Relaxed structures: TiCu2

Films of TiCu2 with (001) faces were cut to different thicknesses. Each has the bulk's composition, and bare surfaces. Indices refer to the conventional cell of the ordered crystal (Cmcm). The in-plane lattice was held at the bulk's, and all atoms relaxed.

TiCu2 (Cmcm), relaxed in LDA (CP2K):
{"group": "Cmcm", "cell": {"a": 7.778, "b": 4.472, "c": 4.32}, "sites": [["Cu", "8g", 0.1725, 0.3098, 0.75], ["Ti", "4c", 0, 0.2101, 0.25]]}

The (001) surface of TiCu2 (Cmcm), 4.4 Å film, relaxed in r2SCAN (VASP):
6
Lattice="4.5258 0 0 -2.2629 3.9668 0 0 0 15.1751" pbc="T T F"
Ti 3.355 0 6.465
Cu 1.086 1.318 6.535
Cu -1.176 2.649 6.535
Cu 3.439 1.318 8.64
Cu 1.176 2.649 8.64
Ti 1.171 0 8.711

The (001) surface of TiCu2 (Cmcm), 4.4 Å film, relaxed in PBEsol (VASP):
6
Lattice="4.5113 0 0 -2.2557 3.9345 0 0 0 15.1751" pbc="T T F"
Ti 3.339 0 6.477
Cu 1.075 1.303 6.531
Cu -1.18 2.631 6.531
Cu 3.436 1.303 8.644
Cu 1.18 2.631 8.644
Ti 1.172 0 8.699

The (001) surface of TiCu2 (Cmcm), 4.4 Å film, relaxed in LDA (CP2K) (doubtful: this method may have relaxed the cell to another structure than the given one):
6
Lattice="4.4727 0 0 -2.2364 3.8891 0 0 0 15.1751" pbc="T T F"
Ti 3.161 0 6.488
Cu 0.901 1.292 6.558
Cu -1.335 2.597 6.558
Cu 3.571 1.292 8.618
Cu 1.335 2.597 8.618
Ti 1.312 0 8.687

The (001) surface of TiCu2 (Cmcm), 6.5 Å film, relaxed in r2SCAN (VASP):
9
Lattice="4.5258 0 0 -2.2629 3.9668 0 0 0 17.3501" pbc="T T F"
Ti 3.589 0 6.424
Cu 1.353 1.343 6.538
Cu -0.91 2.623 6.538
Ti 0.995 0 8.675
Cu 3.194 1.318 8.675
Cu 0.931 2.649 8.675
Cu 1.353 1.343 10.812
Cu -0.91 2.623 10.812
Ti 3.589 0 10.926

The (001) surface of TiCu2 (Cmcm), 6.5 Å film, relaxed in PBEsol (VASP):
9
Lattice="4.5113 0 0 -2.2557 3.9345 0 0 0 17.3501" pbc="T T F"
Ti 3.597 0 6.461
Cu 1.375 1.329 6.552
Cu -0.881 2.606 6.552
Ti 0.945 0 8.675
Cu 3.134 1.311 8.675
Cu 0.879 2.623 8.675
Cu 1.375 1.329 10.798
Cu -0.881 2.606 10.798
Ti 3.597 0 10.889

The (001) surface of TiCu2 (Cmcm), 6.5 Å film, relaxed in LDA (CP2K):
9
Lattice="4.4727 0 0 -2.2364 3.8891 0 0 0 17.3501" pbc="T T F"
Ti 3.57 0 6.479
Cu 1.369 1.313 6.572
Cu -0.867 2.576 6.572
Ti 0.926 0 8.675
Cu 3.097 1.298 8.675
Cu 0.861 2.591 8.675
Cu 1.369 1.313 10.778
Cu -0.867 2.576 10.778
Ti 3.57 0 10.871

The (001) surface of TiCu2 (Cmcm), 8.7 Å film, relaxed in r2SCAN (VASP):
12
Lattice="4.5258 0 0 -2.2629 3.9668 0 0 0 19.5252" pbc="T T F"
Ti 3.483 0 6.425
Cu 1.25 1.347 6.518
Cu -1.013 2.62 6.518
Ti 0.942 0 8.644
Cu 3.129 1.347 8.677
Cu 0.866 2.62 8.677
Cu 1.397 1.347 10.848
Cu -0.866 2.62 10.848
Ti 3.584 0 10.881
Cu 3.276 1.347 13.007
Cu 1.013 2.62 13.007
Ti 1.043 0 13.1

The (001) surface of TiCu2 (Cmcm), 8.7 Å film, relaxed in PBEsol (VASP):
12
Lattice="4.5113 0 0 -2.2557 3.9345 0 0 0 19.5252" pbc="T T F"
Ti 3.507 0 6.46
Cu 1.285 1.33 6.539
Cu -0.971 2.604 6.539
Ti 0.918 0 8.656
Cu 3.095 1.335 8.684
Cu 0.84 2.6 8.684
Cu 1.416 1.335 10.841
Cu -0.84 2.6 10.841
Ti 3.594 0 10.869
Cu 3.226 1.33 12.986
Cu 0.971 2.604 12.986
Ti 1.004 0 13.066

The (001) surface of TiCu2 (Cmcm), 8.7 Å film, relaxed in LDA (CP2K):
12
Lattice="4.4727 0 0 -2.2364 3.8891 0 0 0 19.5252" pbc="T T F"
Ti 3.481 0 6.485
Cu 1.279 1.313 6.567
Cu -0.958 2.576 6.567
Ti 0.907 0 8.668
Cu 3.066 1.32 8.692
Cu 0.83 2.569 8.692
Cu 1.407 1.32 10.833
Cu -0.83 2.569 10.833
Ti 3.565 0 10.857
Ti 0.991 0 13.04
Cu 3.194 1.313 12.958
Cu 0.958 2.576 12.958

The (001) surface of TiCu2 (Cmcm), 10.9 Å film, relaxed in r2SCAN (VASP):
15
Lattice="4.5258 0 0 -2.2629 3.9668 0 0 0 21.7003" pbc="T T F"
Ti 3.545 0 6.413
Cu 1.31 1.343 6.508
Cu -0.953 2.624 6.508
Ti 0.999 0 8.648
Cu 3.183 1.348 8.66
Cu 0.92 2.619 8.66
Ti 3.608 0 10.85
Cu 1.441 1.373 10.85
Cu -0.822 2.593 10.85
Cu 3.183 1.348 13.04
Cu 0.92 2.619 13.04
Ti 0.999 0 13.052
Cu 1.31 1.343 15.193
Cu -0.953 2.624 15.193
Ti 3.545 0 15.287

The (001) surface of TiCu2 (Cmcm), 10.9 Å film, relaxed in PBEsol (VASP):
15
Lattice="4.5113 0 0 -2.2557 3.9345 0 0 0 21.7003" pbc="T T F"
Ti 3.562 0 6.454
Cu 1.339 1.328 6.539
Cu -0.917 2.607 6.539
Ti 0.963 0 8.664
Cu 3.14 1.335 8.675
Cu 0.884 2.599 8.675
Ti 3.598 0 10.85
Cu 1.438 1.358 10.85
Cu -0.818 2.577 10.85
Ti 0.963 0 13.036
Cu 3.14 1.335 13.025
Cu 0.884 2.599 13.025
Ti 3.562 0 15.246
Cu 1.339 1.328 15.162
Cu -0.917 2.607 15.162

The (001) surface of TiCu2 (Cmcm), 10.9 Å film, relaxed in LDA (CP2K):
15
Lattice="4.4727 0 0 -2.2364 3.8891 0 0 0 21.7003" pbc="T T F"
Ti 3.539 0 6.489
Cu 1.336 1.311 6.576
Cu -0.9 2.578 6.576
Ti 0.95 0 8.682
Cu 3.11 1.32 8.693
Cu 0.873 2.569 8.693
Ti 3.56 0 10.85
Cu 1.417 1.342 10.85
Cu -0.819 2.547 10.85
Ti 0.95 0 13.018
Cu 3.11 1.32 13.007
Cu 0.873 2.569 13.007
Cu 1.336 1.311 15.124
Cu -0.9 2.578 15.124
Ti 3.539 0 15.211
